Relaxed structures: Ba2Pt4Ga3Sb

In Ba2Pt4Ga3Sb, one Ba atom in 6 was replaced by Sr, Y or La. All runs used one cell of 30 atoms, in which the atoms and the lattice relaxed.

Ba2Pt4Ga3Sb (C222), relaxed in r2SCAN:
{"group": "C222", "cell": {"a": 6.491, "b": 6.546, "c": 10.239}, "sites": [["Ba", "4k", 0.25, 0.25, 0.2413], ["Ga", "2c", 0, 0.5, 0.5], ["Ga", "4k", 0.25, 0.25, 0.8841], ["Pt", "2a", 0, 0, 0], ["Pt", "2b", 0, 0.5, 0], ["Pt", "4k", 0.25, 0.25, 0.6298], ["Sb", "2d", 0, 0, 0.5]]}

Ba2Pt4Ga3Sb (C222), relaxed in PBEsol:
{"group": "C222", "cell": {"a": 6.435, "b": 6.472, "c": 10.177}, "sites": [["Ba", "4k", 0.25, 0.25, 0.2412], ["Ga", "2c", 0, 0.5, 0.5], ["Ga", "4k", 0.25, 0.25, 0.8828], ["Pt", "2a", 0, 0, 0], ["Pt", "2b", 0, 0.5, 0], ["Pt", "4k", 0.25, 0.25, 0.631], ["Sb", "2d", 0, 0, 0.5]]}

Ba2Pt4Ga3Sb (C222), relaxed in r2SCAN+D3(BJ)-ATM:
{"group": "C222", "cell": {"a": 6.465, "b": 6.52, "c": 10.201}, "sites": [["Ba", "4k", 0.25, 0.25, 0.2415], ["Ga", "2c", 0, 0.5, 0.5], ["Ga", "4k", 0.25, 0.25, 0.8838], ["Pt", "2a", 0, 0, 0], ["Pt", "2b", 0, 0.5, 0], ["Pt", "4k", 0.25, 0.25, 0.6302], ["Sb", "2d", 0, 0, 0.5]]}

Ba2Pt4Ga3Sb (C222), relaxed in HSE06:
{"group": "C222", "cell": {"a": 6.478, "b": 6.555, "c": 10.231}, "sites": [["Ba", "4k", 0.25, 0.25, 0.242], ["Ga", "2c", 0, 0.5, 0.5], ["Ga", "4k", 0.25, 0.25, 0.884], ["Pt", "2a", 0, 0, 0], ["Pt", "2b", 0, 0.5, 0], ["Pt", "4k", 0.25, 0.25, 0.6283], ["Sb", "2d", 0, 0, 0.5]]}

Sr substituting for Ba in Ba2Pt4Ga3Sb (C222), 1 in 6, relaxed in r2SCAN:
30
Lattice="-4.5775 -4.5737 0 0 0 -10.2139 9.213 -4.6317 0" pbc="T T T"
Pt 4.624 -9.173 -10.187
Pt 2.368 -6.917 -10.185
Pt 6.884 -6.901 -10.185
Pt 4.627 -4.644 -10.187
Pt 2.308 -2.306 -10.21
Ga -2.288 -4.567 -9.029
Ga 2.327 -4.619 -9.029
Ga 6.915 -4.622 -8.998
Sr 4.626 -6.909 -7.754
Ba 0.014 -2.295 -7.753
Ba 4.602 -2.317 -7.753
Pt 6.915 -4.622 -6.451
Pt -2.294 -4.556 -6.45
Pt 2.333 -4.63 -6.45
Sb 4.631 -9.191 -5.123
Ga 2.345 -6.908 -5.127
Ga 6.907 -6.91 -5.127
Sb 0.019 -4.593 -5.123
Sb 4.621 -4.627 -5.123
Ga 2.308 -2.306 -5.118
Pt 4.626 -6.909 -3.776
Pt 0.002 -2.292 -3.789
Pt 4.614 -2.32 -3.789
Ba -2.276 -4.588 -2.465
Ba 2.315 -4.598 -2.465
Ba 6.915 -4.622 -2.465
Ga 4.626 -6.909 -1.191
Ga -0.011 -2.28 -1.168
Ga 4.627 -2.332 -1.168
Pt 0.019 -4.593 0.001

Sr substituting for Ba in Ba2Pt4Ga3Sb (C222), 1 in 6, relaxed in PBEsol:
30
Lattice="-4.5399 -4.5365 0 0 0 -10.1589 9.1187 -4.5755 0" pbc="T T T"
Pt 2.283 -2.281 -10.157
Pt 4.57 -9.082 -10.135
Pt 2.333 -6.845 -10.134
Pt 6.811 -6.83 -10.134
Pt 4.575 -4.593 -10.135
Ga 2.296 -4.568 -8.969
Ga -2.27 -4.531 -8.969
Ga 6.842 -4.569 -8.943
Sr 4.572 -6.837 -7.711
Ba 0.01 -2.273 -7.712
Ba 4.556 -2.29 -7.712
Pt 2.303 -4.58 -6.425
Pt 6.842 -4.569 -6.424
Pt -2.277 -4.519 -6.425
Sb 4.575 -9.103 -5.091
Ga 2.308 -6.837 -5.093
Ga 6.837 -6.837 -5.093
Sb 4.57 -4.572 -5.091
Sb 0.013 -4.55 -5.095
Ga 2.283 -2.281 -5.089
Pt 0.026 -6.826 -3.751
Pt 0 -2.273 -3.751
Pt 4.572 -6.837 -3.749
Ba 2.286 -4.55 -2.451
Ba 6.842 -4.569 -2.452
Ba -2.26 -4.549 -2.451
Ga 4.572 -6.837 -1.202
Ga -0.014 -2.259 -1.177
Ga 4.579 -2.304 -1.177
Pt 0.013 -4.55 0

Sr substituting for Ba in Ba2Pt4Ga3Sb (C222), 1 in 6, relaxed in r2SCAN+D3(BJ)-ATM:
30
Lattice="-4.562 -4.5574 0 0 0 -10.1775 9.1748 -4.6083 0" pbc="T T T"
Pt 4.602 -9.135 -10.151
Pt 4.606 -4.622 -10.151
Pt 2.298 -2.296 -10.175
Pt 2.353 -6.886 -10.15
Pt 6.856 -6.871 -10.15
Ga -2.281 -4.551 -8.993
Ga 2.315 -4.598 -8.993
Ga 6.885 -4.6 -8.963
Sr 4.604 -6.879 -7.723
Ba 0.013 -2.286 -7.723
Ba 4.583 -2.305 -7.723
Pt 2.321 -4.61 -6.431
Pt 6.885 -4.6 -6.432
Pt -2.287 -4.539 -6.431
Sb 4.608 -9.151 -5.105
Ga 2.332 -6.879 -5.108
Ga 6.877 -6.878 -5.108
Sb 0.017 -4.574 -5.104
Sb 4.601 -4.606 -5.105
Ga 2.298 -2.296 -5.099
Pt 4.604 -6.879 -3.759
Pt 0.001 -2.282 -3.77
Pt 4.595 -2.309 -3.77
Ba -2.27 -4.57 -2.459
Ba 2.304 -4.578 -2.459
Ba 6.885 -4.6 -2.458
Ga 4.604 -6.879 -1.19
Ga -0.011 -2.271 -1.17
Ga 4.607 -2.32 -1.17
Pt 0.017 -4.574 0

Sr substituting for Ba in Ba2Pt4Ga3Sb (C222), 1 in 6, relaxed in HSE06:
30
Lattice="-4.5689 -4.5656 0 0 0 -10.206 9.2207 -4.6486 0" pbc="T T T"
Pt 4.644 -9.186 -10.18
Pt 2.381 -6.921 -10.177
Pt 6.896 -6.914 -10.177
Pt 4.632 -4.649 -10.18
Pt 2.312 -2.31 -10.204
Ga -2.276 -4.566 -9.022
Ga 2.332 -4.621 -9.022
Ga 6.922 -4.635 -8.991
Sr 4.638 -6.918 -7.74
Ba 0.018 -2.295 -7.74
Ba 4.606 -2.326 -7.74
Pt -2.285 -4.555 -6.429
Pt 2.341 -4.632 -6.429
Pt 6.922 -4.635 -6.432
Sb 4.646 -9.201 -5.117
Ga 2.356 -6.913 -5.119
Ga 6.92 -6.922 -5.119
Sb 0.028 -4.593 -5.12
Sb 4.63 -4.634 -5.117
Ga 2.312 -2.31 -5.113
Pt 4.638 -6.918 -3.789
Pt 0.007 -2.294 -3.801
Pt 4.617 -2.327 -3.801
Ba -2.268 -4.585 -2.471
Ba 2.323 -4.602 -2.471
Ba 6.922 -4.635 -2.469
Ga 4.638 -6.918 -1.191
Ga -0.008 -2.281 -1.169
Ga 4.632 -2.34 -1.169
Pt 0.028 -4.593 -0.001

Y substituting for Ba in Ba2Pt4Ga3Sb (C222), 1 in 6, relaxed in r2SCAN:
30
Lattice="-4.5332 -4.538 0 0 0 -10.1586 9.219 -4.6906 0" pbc="T T T"
Pt 2.317 -2.32 -10.157
Pt 4.676 -9.13 -10.075
Pt 2.483 -6.928 -10.066
Pt 6.838 -6.941 -10.066
Pt 4.645 -4.739 -10.075
Ga -2.238 -4.551 -8.981
Ga 2.34 -4.626 -8.981
Ga 6.927 -4.665 -8.935
Y 4.66 -6.934 -7.768
Ba 4.6 -2.35 -7.71
Ba 0.035 -2.29 -7.71
Pt 6.927 -4.665 -6.453
Pt 2.384 -4.685 -6.439
Pt -2.282 -4.493 -6.439
Sb 4.668 -9.195 -5.107
Ga 2.417 -6.934 -5.13
Ga 6.904 -6.934 -5.13
Sb 4.652 -4.673 -5.107
Sb 0.051 -4.589 -5.114
Ga 2.317 -2.32 -5.108
Pt 4.66 -6.934 -3.76
Pt 4.632 -2.356 -3.777
Pt 0.003 -2.284 -3.777
Ba -2.231 -4.576 -2.458
Ba 2.333 -4.602 -2.458
Ba 6.927 -4.665 -2.439
Ga 4.66 -6.934 -1.219
Ga 4.658 -2.387 -1.124
Ga -0.024 -2.253 -1.124
Pt 0.051 -4.589 -0.008

Y substituting for Ba in Ba2Pt4Ga3Sb (C222), 1 in 6, relaxed in PBEsol:
30
Lattice="-4.494 -4.4988 0 0 0 -10.0964 9.1341 -4.6448 0" pbc="T T T"
Pt 4.633 -9.041 -10.017
Pt 2.462 -6.861 -10.009
Pt 6.769 -6.879 -10.009
Pt 4.599 -4.699 -10.017
Ga 2.312 -4.577 -8.918
Ga 6.863 -4.62 -8.878
Ga -2.215 -4.517 -8.918
Y 4.616 -6.87 -7.697
Ba 0.03 -2.268 -7.669
Ba 4.561 -2.328 -7.669
Pt 2.357 -4.633 -6.407
Pt 6.863 -4.62 -6.416
Pt -2.26 -4.461 -6.407
Sb 4.626 -9.126 -5.072
Ga 2.379 -6.866 -5.093
Ga 6.852 -6.874 -5.093
Sb 4.606 -4.614 -5.072
Sb 0.049 -4.547 -5.082
Ga 2.296 -2.298 -5.076
Pt 4.616 -6.87 -3.749
Pt 0.095 -6.826 -3.729
Pt 0.002 -2.269 -3.729
Ba 2.308 -4.555 -2.441
Ba 6.863 -4.62 -2.426
Ba -2.211 -4.54 -2.441
Ga 4.616 -6.87 -1.242
Ga 4.624 -2.371 -1.126
Ga -0.033 -2.225 -1.126
Pt 0.049 -4.547 -0.012
Pt 2.296 -2.298 -0.003

Y substituting for Ba in Ba2Pt4Ga3Sb (C222), 1 in 6, relaxed in r2SCAN+D3(BJ)-ATM:
30
Lattice="-4.5168 -4.5206 0 0 0 -10.1308 9.1768 -4.6638 0" pbc="T T T"
Pt 4.65 -9.091 -10.05
Pt 2.462 -6.896 -10.044
Pt 6.811 -6.905 -10.044
Pt 4.622 -4.709 -10.05
Ga 2.328 -4.605 -8.955
Ga -2.232 -4.532 -8.955
Ga 6.895 -4.64 -8.909
Y 4.636 -6.9 -7.729
Ba 0.033 -2.28 -7.689
Ba 4.579 -2.336 -7.689
Pt 2.372 -4.663 -6.426
Pt 6.895 -4.64 -6.439
Pt -2.277 -4.474 -6.426
Sb 4.643 -9.154 -5.091
Ga 2.4 -6.902 -5.113
Ga 6.873 -6.898 -5.113
Sb 0.048 -4.568 -5.102
Sb 4.63 -4.646 -5.091
Ga 2.306 -2.308 -5.094
Pt 0.093 -6.861 -3.759
Pt 0.002 -2.275 -3.759
Pt 4.636 -6.9 -3.746
Ba -2.225 -4.557 -2.454
Ba 2.32 -4.58 -2.454
Ba 6.895 -4.64 -2.434
Ga 4.636 -6.9 -1.216
Ga 4.637 -2.373 -1.129
Ga -0.024 -2.243 -1.129
Pt 0.048 -4.568 -0.008
Pt 2.306 -2.308 0

Y substituting for Ba in Ba2Pt4Ga3Sb (C222), 1 in 6, relaxed in HSE06:
30
Lattice="-4.5191 -4.5234 0 0 0 -10.1373 9.2397 -4.7247 0" pbc="T T T"
Pt 4.712 -9.154 -10.052
Pt 4.662 -4.752 -10.052
Pt 6.866 -6.969 -10.04
Pt 2.508 -6.937 -10.04
Ga 2.352 -4.631 -8.966
Ga -2.218 -4.55 -8.966
Ga 6.947 -4.691 -8.918
Y 4.687 -6.953 -7.737
Ba 4.614 -2.369 -7.687
Ba 0.04 -2.289 -7.687
Pt 2.401 -4.689 -6.409
Pt 6.947 -4.691 -6.429
Pt -2.266 -4.492 -6.409
Sb 4.701 -9.213 -5.093
Ga 6.929 -6.957 -5.118
Ga 2.445 -6.949 -5.118
Sb 4.673 -4.692 -5.093
Sb 0.067 -4.591 -5.107
Ga 2.327 -2.329 -5.103
Pt 4.687 -6.953 -3.762
Pt 0.123 -6.896 -3.791
Pt 0.012 -2.286 -3.791
Ba -2.217 -4.569 -2.462
Ba 2.351 -4.612 -2.462
Ba 6.947 -4.691 -2.436
Ga 4.687 -6.953 -1.211
Ga 4.672 -2.405 -1.121
Ga -0.019 -2.253 -1.121
Pt 0.067 -4.591 -0.013
Pt 2.327 -2.329 -0.003

La substituting for Ba in Ba2Pt4Ga3Sb (C222), 1 in 6, relaxed in r2SCAN:
30
Lattice="-4.5499 -4.5554 0 0 0 -10.1829 9.2356 -4.6912 0" pbc="T T T"
Pt 2.32 -2.323 -10.179
Pt 4.676 -9.185 -10.134
Pt 6.899 -6.956 -10.135
Pt 2.427 -6.936 -10.135
Pt 4.65 -4.707 -10.134
Ga 6.938 -4.669 -8.978
Ga -2.254 -4.568 -9.004
Ga 2.344 -4.633 -9.004
La 4.663 -6.946 -7.735
Ba 0.031 -2.301 -7.726
Ba 4.609 -2.345 -7.726
Pt 6.938 -4.669 -6.458
Pt 2.369 -4.668 -6.437
Pt -2.278 -4.533 -6.437
Sb 4.673 -9.229 -5.105
Ga 6.938 -6.951 -5.127
Ga 2.388 -6.941 -5.127
Sb 4.654 -4.664 -5.105
Sb 0.045 -4.601 -5.108
Ga 2.32 -2.323 -5.108
Pt 0.084 -6.909 -3.777
Pt 4.663 -6.946 -3.776
Pt 0.006 -2.293 -3.777
Ba 6.938 -4.669 -2.452
Ba -2.245 -4.585 -2.464
Ba 2.336 -4.617 -2.464
Ga 4.663 -6.946 -1.205
Ga 4.641 -2.367 -1.146
Ga 0 -2.279 -1.146
Pt 0.045 -4.601 -0.001

La substituting for Ba in Ba2Pt4Ga3Sb (C222), 1 in 6, relaxed in PBEsol:
30
Lattice="-4.5093 -4.5145 0 0 0 -10.1168 9.1491 -4.6448 0" pbc="T T T"
Pt 4.632 -9.095 -10.07
Pt 2.408 -6.87 -10.071
Pt 6.828 -6.891 -10.071
Pt 4.604 -4.666 -10.07
Pt 2.298 -2.301 -10.115
Ga 2.319 -4.586 -8.935
Ga 6.873 -4.623 -8.912
Ga -2.232 -4.53 -8.935
La 4.618 -6.88 -7.68
Ba 0.029 -2.279 -7.679
Ba 4.567 -2.322 -7.679
Pt 2.342 -4.619 -6.404
Pt 6.873 -4.623 -6.418
Pt -2.255 -4.497 -6.404
Sb 4.629 -9.149 -5.071
Ga 2.358 -6.873 -5.09
Ga 6.878 -6.888 -5.09
Sb 0.043 -4.558 -5.074
Sb 4.607 -4.611 -5.071
Ga 2.298 -2.301 -5.074
Pt 4.618 -6.88 -3.753
Pt 0.082 -6.842 -3.734
Pt 0.005 -2.274 -3.734
Ba 2.311 -4.57 -2.446
Ba 6.873 -4.623 -2.438
Ba -2.224 -4.546 -2.446
Ga 4.618 -6.88 -1.222
Ga -0.007 -2.252 -1.148
Ga 4.603 -2.349 -1.148
Pt 0.043 -4.558 -0.003

La substituting for Ba in Ba2Pt4Ga3Sb (C222), 1 in 6, relaxed in r2SCAN+D3(BJ)-ATM:
30
Lattice="-4.5345 -4.5396 0 0 0 -10.1535 9.193 -4.6635 0" pbc="T T T"
Pt 2.309 -2.311 -10.151
Pt 4.649 -9.146 -10.106
Pt 2.407 -6.905 -10.109
Pt 6.868 -6.921 -10.109
Pt 4.626 -4.679 -10.106
Ga 2.331 -4.612 -8.974
Ga -2.248 -4.55 -8.974
Ga 6.905 -4.643 -8.949
La 4.638 -6.913 -7.705
Ba 0.03 -2.292 -7.702
Ba 4.588 -2.331 -7.702
Pt 2.355 -4.645 -6.423
Pt 6.905 -4.643 -6.441
Pt -2.272 -4.517 -6.423
Sb 4.646 -9.187 -5.089
Ga 2.371 -6.909 -5.11
Ga 6.905 -6.916 -5.11
Sb 0.041 -4.581 -5.094
Sb 4.63 -4.638 -5.089
Ga 2.309 -2.311 -5.094
Pt 0.078 -6.878 -3.759
Pt 4.638 -6.913 -3.761
Pt 0.005 -2.284 -3.759
Ba -2.24 -4.567 -2.459
Ba 2.323 -4.595 -2.459
Ba 6.905 -4.643 -2.446
Ga 4.638 -6.913 -1.204
Ga 4.619 -2.353 -1.15
Ga -0.001 -2.27 -1.15
Pt 0.041 -4.581 -0.001

La substituting for Ba in Ba2Pt4Ga3Sb (C222), 1 in 6, relaxed in HSE06:
30
Lattice="-4.5371 -4.5422 0 0 0 -10.1634 9.2507 -4.7185 0" pbc="T T T"
Pt 2.327 -2.33 -10.161
Pt 4.703 -9.2 -10.113
Pt 6.925 -6.98 -10.115
Pt 2.443 -6.941 -10.115
Pt 4.666 -4.721 -10.113
Ga 6.953 -4.689 -8.961
Ga -2.24 -4.564 -8.989
Ga 2.357 -4.638 -8.989
La 4.684 -6.96 -7.703
Ba 4.618 -2.359 -7.704
Ba 0.036 -2.301 -7.704
Pt 2.383 -4.672 -6.409
Pt 6.953 -4.689 -6.435
Pt -2.266 -4.53 -6.409
Sb 4.698 -9.241 -5.093
Ga 2.411 -6.953 -5.119
Ga 6.957 -6.968 -5.119
Sb 4.67 -4.679 -5.093
Sb 0.059 -4.601 -5.101
Ga 2.327 -2.33 -5.102
Pt 4.684 -6.96 -3.781
Pt 0.105 -6.909 -3.789
Pt 0.013 -2.293 -3.789
Ba -2.232 -4.577 -2.467
Ba 2.35 -4.625 -2.467
Ba 6.953 -4.689 -2.449
Ga 4.684 -6.96 -1.198
Ga 4.648 -2.382 -1.144
Ga 0.007 -2.278 -1.144
Pt 0.059 -4.601 -0.002
